Relaxed structures: Sr3La3ScSe8

One point defect at a time was put into Sr3La3ScSe8: Sr vacancy; La vacancy. The perfect cell has 30 atoms. Its lattice was held, and the atoms relaxed.

Sr3La3ScSe8 (R-3m), relaxed in r2SCAN:
{"group": "R-3m", "cell": {"a": 8.568, "c": 21.552}, "sites": [["La", "9e", 0, 0.5, 0], ["Sc", "3a", 0, 0, 0], ["Se", "6c", 0, 0, 0.2508], ["Se", "18h", 0.0243, 0.5122, 0.7415], ["Sr", "9d", 0, 0.5, 0.5]]}

Sr3La3ScSe8 (R-3m), relaxed in PBEsol:
{"group": "R-3m", "cell": {"a": 8.453, "c": 21.284}, "sites": [["La", "9e", 0, 0.5, 0], ["Sc", "3a", 0, 0, 0], ["Se", "6c", 0, 0, 0.251], ["Se", "18h", 0.0237, 0.5118, 0.7417], ["Sr", "9d", 0, 0.5, 0.5]]}

Sr3La3ScSe8 (R-3m), relaxed in r2SCAN+D3(BJ)-ATM:
{"group": "R-3m", "cell": {"a": 8.532, "c": 21.436}, "sites": [["La", "9e", 0, 0.5, 0], ["Sc", "3a", 0, 0, 0], ["Se", "6c", 0, 0, 0.2507], ["Se", "18h", 0.0237, 0.5118, 0.7419], ["Sr", "9d", 0, 0.5, 0.5]]}

A neutral Sr vacancy in Sr3La3ScSe8 (R-3m), 30-atom cell, relaxed in r2SCAN:
{"group": "C2/m", "cell": {"a": 14.84, "b": 8.568, "c": 15.196, "beta": 109.0}, "sites": [["La", "4i", 0.2458, 0, 0.7483], ["La", "8j", 0.0026, 0.2474, 0.245], ["Sc", "4i", 0.2484, 0.5, 0.7497], ["Se", "4i", 0.1238, 0, 0.8719], ["Se", "4i", 0.1245, 0.5, 0.3723], ["Se", "4i", 0.1309, 0.5, 0.8623], ["Se", "4i", 0.134, 0, 0.3625], ["Se", "8j", 0.1307, 0.2679, 0.6365], ["Se", "8j", 0.1428, 0.2325, 0.1444], ["Sr", "2d", 0, 0.5, 0.5], ["Sr", "4e", 0.25, 0.25, 0], ["Sr", "4f", 0.25, 0.25, 0.5]]}

A neutral Sr vacancy in Sr3La3ScSe8 (R-3m), 30-atom cell, relaxed in PBEsol:
{"group": "C2/m", "cell": {"a": 14.64, "b": 8.453, "c": 15.005, "beta": 108.98}, "sites": [["La", "4i", 0.2464, 0.5, 0.2488], ["La", "8j", 0.0024, 0.2523, 0.7455], ["Sc", "4i", 0.2484, 0, 0.2494], ["Se", "4i", 0.1232, 0.5, 0.3723], ["Se", "4i", 0.1243, 0, 0.872], ["Se", "4i", 0.1309, 0, 0.3624], ["Se", "4i", 0.1335, 0.5, 0.8629], ["Se", "8j", 0.1307, 0.2328, 0.1364], ["Se", "8j", 0.1418, 0.2683, 0.6436], ["Sr", "2a", 0, 0, 0], ["Sr", "4e", 0.25, 0.25, 0], ["Sr", "4f", 0.25, 0.25, 0.5]]}

A neutral La vacancy in Sr3La3ScSe8 (R-3m), 30-atom cell, relaxed in r2SCAN:
{"group": "C2/m", "cell": {"a": 14.84, "b": 8.568, "c": 15.196, "beta": 109.0}, "sites": [["La", "2b", 0, 0.5, 0], ["La", "4e", 0.25, 0.25, 0], ["La", "4f", 0.25, 0.25, 0.5], ["Sc", "2a", 0, 0, 0], ["Sc", "2d", 0, 0.5, 0.5], ["Se", "4i", 0.1178, 0, 0.889], ["Se", "4i", 0.1179, 0.5, 0.3856], ["Se", "4i", 0.1246, 0.5, 0.8763], ["Se", "4i", 0.1287, 0, 0.3783], ["Se", "8j", 0.1132, 0.2317, 0.1107], ["Se", "8j", 0.1166, 0.2744, 0.6092], ["Sr", "4i", 0.2476, 0.5, 0.7436], ["Sr", "8j", 0.0031, 0.2435, 0.7394]]}

A neutral La vacancy in Sr3La3ScSe8 (R-3m), 30-atom cell, relaxed in PBEsol:
{"group": "C2/m", "cell": {"a": 14.64, "b": 8.453, "c": 15.005, "beta": 108.98}, "sites": [["La", "2b", 0, 0.5, 0], ["La", "4e", 0.25, 0.25, 0], ["La", "4f", 0.25, 0.25, 0.5], ["Sc", "2a", 0, 0, 0], ["Sc", "2d", 0, 0.5, 0.5], ["Se", "4i", 0.1179, 0, 0.8889], ["Se", "4i", 0.1182, 0.5, 0.3855], ["Se", "4i", 0.1247, 0.5, 0.8764], ["Se", "4i", 0.128, 0, 0.3791], ["Se", "8j", 0.1135, 0.232, 0.1111], ["Se", "8j", 0.1162, 0.2727, 0.609], ["Sr", "4i", 0.2475, 0.5, 0.7431], ["Sr", "8j", 0.0029, 0.244, 0.74]]}

A neutral La vacancy in Sr3La3ScSe8 (R-3m), 30-atom cell, relaxed in r2SCAN+D3(BJ)-ATM:
{"group": "C2/m", "cell": {"a": 14.777, "b": 8.532, "c": 15.116, "beta": 109.02}, "sites": [["La", "2b", 0, 0.5, 0], ["La", "4e", 0.25, 0.25, 0], ["La", "4f", 0.25, 0.25, 0.5], ["Sc", "2a", 0, 0, 0], ["Sc", "2d", 0, 0.5, 0.5], ["Se", "4i", 0.1179, 0, 0.8887], ["Se", "4i", 0.118, 0.5, 0.385], ["Se", "4i", 0.1245, 0.5, 0.8761], ["Se", "4i", 0.1281, 0, 0.3786], ["Se", "8j", 0.1135, 0.232, 0.1114], ["Se", "8j", 0.1164, 0.273, 0.6094], ["Sr", "4i", 0.2476, 0.5, 0.7434], ["Sr", "8j", 0.003, 0.2434, 0.7397]]}
